Au3Ag2 (P-3m1)

Au3Ag2 was built from Au3In2 (P-3m1) by replacing In by Ag.

We optimised the atoms and lattice with plane-wave PBEsol in VASP, keeping the symmetry. For comparison we relaxed it with the machine-learned potential SevenNet-0.

Computing times, on virtual CPUs of a shared server
Method | k-points | One run
PBEsol (VASP) | 10×10×7 | 76 s on 1 CPU
r2SCAN (VASP) | 10×10×7 | 4.5 min on 1 CPU
SevenNet-0 | n/a | under 1 s on 1 CPU
One run is the wall time to compute the 5-atom cell from scratch, at fixed geometry with those k-points, plus any analysis of its bands, orbitals and charges, which differs between methods.

A machine-learned potential finds that this structure, once disturbed, distorts and gains at least 13 meV per atom. The density of states is a broadened average over interpolated bands, and can be 20% or more from the value at the Fermi level itself.

Method | Formation energy (eV/atom) | Volume per atom (Å³) | Bulk modulus (GPa) | Density of states at E_F (states/eV per atom)
PBEsol | 0.136 | 19.12 | n/a | 0.28
SevenNet-0 | 0.068 | 20.49 | 94 | n/a

It has no band gap in PBEsol.

A sample of this composition has been made, with a cell that fits Fm-3m (McKeehan, 1922).

At 0 K, SevenNet-0 finds a vibration that is very soft or unstable. In PBEsol it is unstable against its elements.

The crystal is trigonal (P-3m1). Its primitive cell in fractional coordinates:
a, b, c = 4.481, 4.481, 5.499 Å; α, β, γ = 90°, 90°, 120°
Ag 0.6667 0.3333 0.3529
Ag 0.3333 0.6667 0.6471
Au 0.6667 0.3333 0.8431
Au 0.3333 0.6667 0.1569
Au 0 0 0